Relaxed structures: Ta2W3Mo4

Films of Ta2W3Mo4 with (11-20) faces were cut to different thicknesses. Each has the bulk's composition, and bare surfaces. Indices refer to the conventional cell of the ordered crystal (P-3m1). The in-plane lattice was held at the bulk's, and all atoms relaxed.

The (11-20) surface of Ta2W3Mo4 (P-3m1), 4.5 Å film, relaxed in r2SCAN:
18
Lattice="8.3231 0 0 0 7.7758 0 0 0 15.2329" pbc="T T F"
Ta 1.855 1.272 6.472
Ta 6.469 6.504 6.472
Mo 7.356 1.36 6.561
Mo 2.753 3.912 6.561
Mo 5.57 3.864 6.561
Mo 0.968 6.415 6.561
W 4.702 1.264 6.661
W 0 3.888 6.724
W 3.622 6.512 6.661
W 0 0 8.509
W 3.622 2.624 8.572
W 4.702 5.152 8.572
Mo 2.753 0.024 8.672
Mo 0.968 2.527 8.672
Mo 7.356 5.248 8.672
Mo 5.57 7.752 8.672
Ta 6.469 2.616 8.761
Ta 1.855 5.16 8.761

The (11-20) surface of Ta2W3Mo4 (P-3m1), 4.5 Å film, relaxed in PBEsol:
18
Lattice="8.2681 0 0 0 7.735 0 0 0 15.2329" pbc="T T F"
Ta 1.839 1.269 6.477
Ta 6.429 6.466 6.477
Mo 7.307 1.351 6.573
Mo 5.532 3.842 6.574
Mo 2.736 3.893 6.574
Mo 0.961 6.384 6.573
W 4.665 1.262 6.659
W 0 3.868 6.721
W 3.603 6.473 6.659
W 0 0 8.512
W 3.603 2.605 8.574
W 4.665 5.13 8.574
Mo 2.736 0.026 8.659
Mo 0.961 2.517 8.66
Mo 7.307 5.218 8.66
Mo 5.532 7.709 8.659
Ta 6.429 2.599 8.756
Ta 1.839 5.136 8.756

The (11-20) surface of Ta2W3Mo4 (P-3m1), 6.7 Å film, relaxed in r2SCAN:
27
Lattice="8.3231 0 0 0 7.7758 0 0 0 17.4657" pbc="T T F"
Ta 1.836 1.29 6.481
Mo 7.392 1.33 6.533
Mo 0.931 6.446 6.533
Ta 6.487 6.486 6.481
W 4.676 1.268 6.605
W 0 3.888 6.625
Mo 2.813 3.898 6.554
Mo 5.51 3.878 6.554
W 3.647 6.508 6.605
W 0 0 8.733
Mo 5.54 0.003 8.733
Mo 0.94 2.566 8.733
W 3.653 2.587 8.733
Ta 6.48 2.602 8.733
Ta 1.843 5.174 8.733
W 4.67 5.189 8.733
Mo 7.383 5.21 8.733
Mo 2.784 7.773 8.733
W 0 3.888 10.84
W 4.676 1.268 10.86
Mo 7.392 1.33 10.932
Mo 2.813 3.898 10.912
Mo 5.51 3.878 10.912
Mo 0.931 6.446 10.932
W 3.647 6.508 10.86
Ta 1.836 1.29 10.985
Ta 6.487 6.486 10.985

The (11-20) surface of Ta2W3Mo4 (P-3m1), 6.7 Å film, relaxed in PBEsol:
27
Lattice="8.2681 0 0 0 7.735 0 0 0 17.4657" pbc="T T F"
Ta 1.821 1.283 6.492
Ta 6.447 6.452 6.492
W 4.643 1.264 6.612
Mo 7.339 1.319 6.552
W 0 3.868 6.631
Mo 2.791 3.876 6.572
Mo 5.478 3.859 6.572
Mo 0.929 6.416 6.552
W 3.625 6.471 6.612
W 0 0 8.733
Mo 2.765 0.002 8.733
Mo 0.932 2.552 8.733
W 3.631 2.571 8.733
Ta 6.439 2.586 8.733
Ta 1.829 5.149 8.733
W 4.637 5.164 8.733
Mo 7.336 5.183 8.733
Mo 5.503 7.733 8.733
W 0 3.868 10.835
W 4.643 1.264 10.854
Mo 7.339 1.319 10.914
Mo 2.791 3.876 10.894
Mo 5.478 3.859 10.894
Mo 0.929 6.416 10.914
W 3.625 6.471 10.854
Ta 1.821 1.283 10.973
Ta 6.447 6.452 10.973

The (11-20) surface of Ta2W3Mo4 (P-3m1), 8.9 Å film, relaxed in r2SCAN:
36
Lattice="8.3231 0 0 0 7.7758 0 0 0 19.6986" pbc="T T F"
Ta 1.843 1.294 6.489
Mo 7.392 1.32 6.537
Mo 2.812 3.893 6.549
Mo 5.511 3.883 6.549
Mo 0.932 6.456 6.537
Ta 6.48 6.481 6.489
W 4.67 1.276 6.602
W 0 3.888 6.629
W 3.653 6.5 6.602
W 0 0 8.686
Mo 5.528 0.003 8.73
Mo 0.933 2.58 8.725
W 3.662 2.589 8.71
Ta 6.482 2.597 8.73
Ta 1.842 5.179 8.73
W 4.661 5.187 8.71
Mo 7.391 5.195 8.725
Mo 2.795 7.772 8.73
Ta 1.842 1.291 10.968
W 4.661 1.299 10.988
Mo 7.391 1.307 10.974
W 0 3.888 11.013
Mo 2.795 3.885 10.969
Mo 5.528 3.891 10.969
Mo 0.933 6.468 10.974
W 3.662 6.477 10.988
Ta 6.482 6.485 10.968
W 0 0 13.07
Mo 2.812 0.005 13.15
W 3.653 2.612 13.097
W 4.67 5.163 13.097
Mo 5.511 7.771 13.15
Mo 0.932 2.568 13.162
Ta 6.48 2.594 13.209
Ta 1.843 5.182 13.209
Mo 7.392 5.208 13.162

The (11-20) surface of Ta2W3Mo4 (P-3m1), 8.9 Å film, relaxed in PBEsol:
36
Lattice="8.2681 0 0 0 7.735 0 0 0 19.6986" pbc="T T F"
Ta 1.828 1.287 6.509
Ta 6.441 6.448 6.509
W 4.638 1.272 6.615
Mo 7.339 1.312 6.56
W 0 3.868 6.642
Mo 2.793 3.874 6.572
Mo 5.475 3.861 6.572
Mo 0.929 6.423 6.56
W 3.63 6.463 6.615
W 0 0 8.697
Mo 5.492 0.001 8.736
Mo 0.926 2.567 8.732
W 3.64 2.575 8.719
Ta 6.439 2.583 8.739
Ta 1.829 5.152 8.739
W 4.628 5.16 8.719
Mo 7.342 5.168 8.732
Mo 2.776 7.734 8.736
Ta 1.829 1.285 10.96
W 4.628 1.293 10.98
Mo 7.342 1.3 10.966
W 0 3.868 11.002
Mo 2.776 3.866 10.962
Mo 5.492 3.869 10.962
Mo 0.926 6.435 10.966
W 3.64 6.442 10.98
Ta 6.439 6.45 10.96
W 0 0 13.057
Mo 2.793 0.006 13.126
Mo 0.929 2.555 13.138
W 3.63 2.596 13.084
W 4.638 5.139 13.084
Mo 7.339 5.18 13.138
Mo 5.475 7.729 13.126
Ta 6.441 2.581 13.189
Ta 1.828 5.154 13.189
